Relaxed structures: TiSi2

A uniaxial stress strained TiSi2 along [010]. Positive strain is tensile. The atoms and the rest of the lattice relaxed, so that the only stress is the imposed one.

TiSi2 (Cmcm), +1% uniaxial strain along [010], relaxed in PBE (VASP):
{"group": "Cmcm", "cell": {"a": 3.54, "b": 13.692, "c": 3.574}, "sites": [["Si", "4c", 0, 0.2498, 0.25], ["Si", "4c", 0, 0.4414, 0.75], ["Ti", "4c", 0, 0.1037, 0.75]]}

TiSi2 (Cmcm), +2% uniaxial strain along [010], relaxed in PBE (VASP):
{"group": "Cmcm", "cell": {"a": 3.533, "b": 13.827, "c": 3.57}, "sites": [["Si", "4c", 0, 0.2498, 0.25], ["Si", "4c", 0, 0.4419, 0.75], ["Ti", "4c", 0, 0.1042, 0.75]]}

TiSi2 (Cmcm), +2% uniaxial strain along [010], other dimensions held, relaxed in PBE (VASP):
{"group": "Cmcm", "cell": {"a": 3.547, "b": 13.827, "c": 3.578}, "sites": [["Si", "4c", 0, 0.2499, 0.25], ["Si", "4c", 0, 0.4419, 0.75], ["Ti", "4c", 0, 0.1042, 0.75]]}
